Monoclinic Pd2TeSeS2 from first principles

This crystal was built from PdSeS (Pca21; itself made from PdSe2 by substitution) by replacing 50% of the Se by Te in an ordered pattern.

Method
Structure relaxed by PBEsol in the program VASP. Also run on that structure: the hybrid HSEsol (VASP).

Computing times, on virtual CPUs of a shared Intel Xeon server
Method | k-points | One run
PBEsol (VASP) | 3×4×4 | 2.7 min on 1 CPU
HSEsol (VASP) | 2×2×2 | 7.5 min on 2 CPUs
One run is the wall time to compute the 12-atom cell from scratch, at fixed geometry with those k-points, plus any analysis of its bands, orbitals and charges, which differs between methods.

Spin-orbit coupling is left out of the properties listed below, though the crystal holds Te. The formation energy's elemental references include the S8 molecule. A review of the runs doubts the band gap from HSEsol (VASP), as the k-points may have missed a band edge, or a crossing of bands.

Structure
The crystal is monoclinic (Pc). Its primitive cell in extended XYZ format, in Å:
12
Lattice="7.598 0 -0.0927 0 -5.8283 0 0.0579 0 -5.7168" pbc="T T T"
S 7.03 -0.761 -2.303
S 0.774 -5.066 -5.038
S 4.573 -0.762 -5.085
S 3.231 -5.068 -2.256
Se 4.486 -3.667 -3.527
Se 0.686 -2.162 -3.481
Te 2.961 -2.121 -0.652
Te 6.76 -3.707 -0.699
Pd 3.794 -1.383 -2.966
Pd 3.895 -4.446 -0.083
Pd 7.593 -4.445 -3.012
Pd 0.096 -1.382 -0.037

Properties
Property | PBEsol | HSEsol
Band gap (eV) | 0.00 | 0.63
Formation energy (eV/atom) | −0.282 | n/a
Volume per atom (Å³) | 21.09 | n/a

It has no band gap in PBEsol. Local-orbital PBEsol in the program CP2K has no result, as its relaxation didn't settle in 14 steps. The machine-learned potential PET-OMAD-S+D3(BJ) has no result, as it relaxes the crystal to another structure.

Stability
Its PBEsol energy of mixing from PdSeS and PdTeS in the Pca21 structure is +6 meV/atom.